Crystal record: CsAuI2Cl (I4/mmm)

CsAuI2Cl was built from CsAuCl3 (I4/mmm) by replacing 66.7% of the Cl by I in an ordered pattern.

How was it computed?
We optimised the atoms and lattice with plane-wave PBEsol in GPAW, keeping the symmetry. For comparison we relaxed it with the machine-learned potential MACE-MPA-0.

Computing times, on virtual CPUs of a shared server
Method | k-points | One run
PBEsol (GPAW) | 5×5×5 | 4.6 min on 2 CPUs
r2SCAN (VASP) | 5×5×5 | not given
MACE-MPA-0 | n/a | under 1 s on 1 CPU
One run is the wall time to compute the 10-atom cell from scratch, at fixed geometry with those k-points, plus any analysis of its bands, orbitals and charges, which differs between methods.

A machine-learned potential finds that this structure, once disturbed, distorts and gains at least 6 meV per atom. Spin-orbit coupling is left out of the properties listed below, though the crystal holds I. The formation energy's elemental references include the I2 molecule. In PBEsol, the valence edge lies off the points of symmetry and was only roughly located, which at times puts the hole mass 10% or more off.

What does the calculation predict?
Band gap (eV): PBEsol gives 0.44
Formation energy (eV/atom): PBEsol gives −0.974, MACE-MPA-0 gives −0.975
Volume per atom (Å³): PBEsol gives 36.75, MACE-MPA-0 gives 42.12
Harmonic-mean electron mass (m_e): PBEsol gives 0.154
Harmonic-mean hole mass (m_e): PBEsol gives 0.13

In PBEsol the gap is nearly direct; the valence edge is mainly Au d and I p; the conduction edge is mainly I p and Au d. Local-orbital PBE in the program CP2K disagrees on the band gap, giving 0.68 eV.

What is known of its stability?
At 0 K, PBEsol finds a vibration that is very soft or unstable.

Where are the atoms?
The crystal is tetragonal (I4/mmm). Its primitive cell in extended XYZ format, in Å:
10
Lattice="-4.0558 4.0558 5.7357 4.0558 -4.0558 5.7357 3.949 3.949 -5.7357" pbc="T T T"
I 0 0 3.052
I 0 0 8.42
I -1.898 1.898 5.736
I 1.898 -1.898 5.736
Cl 2.303 2.303 5.736
Cl 1.646 1.646 0
Cs 4.002 -0.053 2.868
Cs -0.053 4.002 2.868
Au 0 0 5.736
Au 0 0 0